Relaxed structures: TaPd14Cu

One point defect at a time was put into TaPd14Cu: Pd vacancy (site 3 of 5); Cu-on-Pd antisite (site 3 of 5); Cu-on-Pd antisite (site 5 of 5). The perfect cell has 32 atoms. Its lattice was held, and the atoms relaxed.

TaPd14Cu (P4/mmm), relaxed in r2SCAN:
{"group": "P4/mmm", "cell": {"a": 5.546, "c": 7.718}, "sites": [["Cu", "1c", 0.5, 0.5, 0], ["Pd", "1b", 0, 0, 0.5], ["Pd", "1d", 0.5, 0.5, 0.5], ["Pd", "2e", 0, 0.5, 0.5], ["Pd", "2f", 0, 0.5, 0], ["Pd", "8r", 0.2488, 0.2488, 0.2424], ["Ta", "1a", 0, 0, 0]]}

TaPd14Cu (P4/mmm), relaxed in PBEsol:
{"group": "P4/mmm", "cell": {"a": 5.494, "c": 7.688}, "sites": [["Cu", "1c", 0.5, 0.5, 0], ["Pd", "1b", 0, 0, 0.5], ["Pd", "1d", 0.5, 0.5, 0.5], ["Pd", "2e", 0, 0.5, 0.5], ["Pd", "2f", 0, 0.5, 0], ["Pd", "8r", 0.2493, 0.2493, 0.2438], ["Ta", "1a", 0, 0, 0]]}

A neutral Pd vacancy (site 3 of 5) in TaPd14Cu (P4/mmm), 32-atom cell, relaxed in r2SCAN:
{"group": "Fmmm", "cell": {"a": 11.093, "b": 11.093, "c": 15.436}, "sites": [["Cu", "8c", 0, 0.25, 0.25], ["Pd", "4b", 0, 0, 0.5], ["Pd", "8e", 0.25, 0.25, 0], ["Pd", "8f", 0.25, 0.25, 0.25], ["Pd", "8g", 0.2458, 0, 0], ["Pd", "8h", 0, 0.2486, 0], ["Pd", "8i", 0, 0, 0.2497], ["Pd", "32p", 0.1243, 0.1235, 0.1275], ["Pd", "32p", 0.1263, 0.1243, 0.3717], ["Ta", "8d", 0.25, 0, 0.25]]}

A neutral Pd vacancy (site 3 of 5) in TaPd14Cu (P4/mmm), 32-atom cell, relaxed in PBEsol:
{"group": "Fmmm", "cell": {"a": 10.988, "b": 10.988, "c": 15.375}, "sites": [["Cu", "8c", 0, 0.25, 0.25], ["Pd", "4b", 0, 0, 0.5], ["Pd", "8e", 0.25, 0.25, 0], ["Pd", "8f", 0.25, 0.25, 0.25], ["Pd", "8g", 0.2457, 0, 0], ["Pd", "8h", 0, 0.2483, 0], ["Pd", "8i", 0, 0, 0.2497], ["Pd", "32p", 0.124, 0.1238, 0.1268], ["Pd", "32p", 0.126, 0.1246, 0.3724], ["Ta", "8d", 0.25, 0, 0.25]]}

A neutral Cu-on-Pd antisite (site 3 of 5) in TaPd14Cu (P4/mmm), 32-atom cell, relaxed in r2SCAN:
{"group": "Fmmm", "cell": {"a": 11.093, "b": 11.093, "c": 15.436}, "sites": [["Cu", "4a", 0, 0, 0], ["Cu", "8c", 0, 0.25, 0.25], ["Pd", "4b", 0, 0, 0.5], ["Pd", "8e", 0.25, 0.25, 0], ["Pd", "8f", 0.25, 0.25, 0.25], ["Pd", "8g", 0.2464, 0, 0], ["Pd", "8h", 0, 0.2477, 0], ["Pd", "8i", 0, 0, 0.2503], ["Pd", "32p", 0.1245, 0.1238, 0.1279], ["Pd", "32p", 0.1262, 0.1244, 0.3718], ["Ta", "8d", 0.25, 0, 0.25]]}

A neutral Cu-on-Pd antisite (site 3 of 5) in TaPd14Cu (P4/mmm), 32-atom cell, relaxed in PBEsol:
{"group": "Fmmm", "cell": {"a": 10.988, "b": 10.988, "c": 15.375}, "sites": [["Cu", "4a", 0, 0, 0], ["Cu", "8c", 0, 0.25, 0.25], ["Pd", "4b", 0, 0, 0.5], ["Pd", "8e", 0.25, 0.25, 0], ["Pd", "8f", 0.25, 0.25, 0.25], ["Pd", "8g", 0.2467, 0, 0], ["Pd", "8h", 0, 0.248, 0], ["Pd", "8i", 0, 0, 0.2503], ["Pd", "32p", 0.1243, 0.1241, 0.1273], ["Pd", "32p", 0.1258, 0.1247, 0.3724], ["Ta", "8d", 0.25, 0, 0.25]]}

A neutral Cu-on-Pd antisite (site 5 of 5) in TaPd14Cu (P4/mmm), 32-atom cell, relaxed in r2SCAN:
32
Lattice="-5.5463 5.5463 0 -5.5463 -5.5463 0 5.5463 0 7.7182" pbc="T T T"
Pd -5.468 -2.86 0.027
Cu -2.775 -2.775 0.008
Ta -5.545 0.002 0.006
Pd -2.781 0.006 0.009
Pd -8.406 0.079 0.027
Pd -5.54 2.766 0.009
Cu -2.771 2.776 0.015
Pd -6.93 -1.384 1.813
Pd -4.165 -1.407 1.873
Pd -1.388 -1.388 1.866
Pd -6.953 1.381 1.873
Pd -4.163 1.383 1.88
Pd -1.318 1.357 1.873
Pd -4.189 4.229 1.873
Cu -4.135 -4.135 1.965
Pd -2.787 -5.538 3.839
Pd -5.538 -2.787 3.839
Pd -2.782 -2.782 3.85
Pd -0.011 -2.759 3.849
Pd -5.557 -0.011 3.839
Pd -2.759 -0.011 3.849
Pd -2.76 2.786 3.833
Pd 0.007 0.007 3.863
Pd -1.382 -4.16 5.845
Pd -4.16 -1.382 5.845
Pd -4.165 1.381 5.786
Pd 1.379 1.379 5.848
Pd -1.38 4.166 5.845
Pd -1.381 -1.381 5.907
Pd 1.375 -1.386 5.854
Pd -1.386 1.375 5.854
Ta -0.019 5.527 7.676

A neutral Cu-on-Pd antisite (site 5 of 5) in TaPd14Cu (P4/mmm), 32-atom cell, relaxed in PBEsol:
32
Lattice="-5.4941 5.4941 0 -5.4941 -5.4941 0 5.4941 0 7.6876" pbc="T T T"
Pd -5.434 -2.811 0.023
Cu -2.75 -2.75 0.009
Ta -5.497 -0.003 0.007
Pd -2.752 0.003 0.008
Pd -8.305 0.06 0.023
Pd -5.491 2.742 0.008
Cu -2.742 2.752 0.012
Pd -6.868 -1.374 1.835
Cu -4.097 -4.097 1.947
Pd -4.124 -1.395 1.876
Pd -1.376 -1.376 1.872
Pd -6.889 1.371 1.876
Pd -4.121 1.373 1.877
Pd -1.315 1.352 1.874
Pd -4.142 4.179 1.874
Pd -2.76 -5.486 3.827
Pd -5.486 -2.76 3.827
Pd -2.757 -2.757 3.834
Pd -0.008 -2.737 3.833
Pd -5.502 -0.008 3.828
Pd -2.737 -0.008 3.833
Pd 0.007 0.007 3.844
Pd -2.738 2.756 3.823
Pd -1.371 -4.119 5.812
Pd -4.119 -1.371 5.812
Pd 1.367 -1.374 5.818
Pd -4.123 1.371 5.77
Pd -1.374 1.367 5.818
Pd 1.369 1.369 5.818
Pd -1.369 4.125 5.812
Pd -1.372 -1.372 5.851
Ta -0.016 5.478 7.656
